Relaxed structures: K2S3

In K2S3, a fraction x of the S atoms was replaced by Se. Every composition used one cell of 10 atoms with 6 of these sites, and the atoms and the lattice relaxed.

K2S3 (Cmc21), relaxed in r2SCAN+D3(BJ):
{"group": "Cmc2_1", "cell": {"a": 7.251, "b": 9.906, "c": 7.317}, "sites": [["K", "4a", 0, 0.1053, 0.1135], ["K", "4a", 0, 0.4228, 0.3407], ["S", "4a", 0, 0.2039, 0.6591], ["S", "8b", 0.23, 0.1585, 0.498]]}

K2SeS2 (Cmc21), relaxed in r2SCAN+D3(BJ):
{"group": "Cmc2_1", "cell": {"a": 7.339, "b": 9.956, "c": 7.389}, "sites": [["K", "4a", 0, 0.1045, 0.8798], ["K", "4a", 0, 0.4246, 0.669], ["S", "8b", 0.2375, 0.1582, 0.5059], ["Se", "4a", 0, 0.2128, 0.3301]]}

K4Se3S3 (P1), relaxed in r2SCAN+D3(BJ):
10
Lattice="2.0358 -6.035 -0.0055 -6.3685 -0.0158 -0.0134 -0.017 -0.0127 -7.4032" pbc="T T T"
K -5.49 -0.624 -6.646
S 0.335 -4.926 -6.213
K -2.923 -2.46 -4.853
Se -1.997 -5.528 -3.76
Se 0.258 -2.416 -3.772
K 1.154 -5.458 -2.867
S -4.714 -1.229 -2.498
K -1.433 -3.528 -1.086
Se -4.621 -3.676 -0.085
S -2.307 -0.462 -0.011

K4Se5S (Cm), relaxed in r2SCAN+D3(BJ):
{"group": "Cm", "cell": {"a": 10.395, "b": 7.563, "c": 7.507, "beta": 90.47}, "sites": [["K", "2a", 0.0871, 0.5, 0.3445], ["K", "2a", 0.0993, 0, 0.6195], ["K", "2a", 0.3988, 0.5, 0.1057], ["K", "2a", 0.4118, 0, 0.8456], ["S", "2a", 0.2986, 0.5, 0.6596], ["Se", "2a", 0.2051, 0, 0.1795], ["Se", "4b", 0.157, 0.2458, 0.9909], ["Se", "4b", 0.3427, 0.261, 0.4913]]}
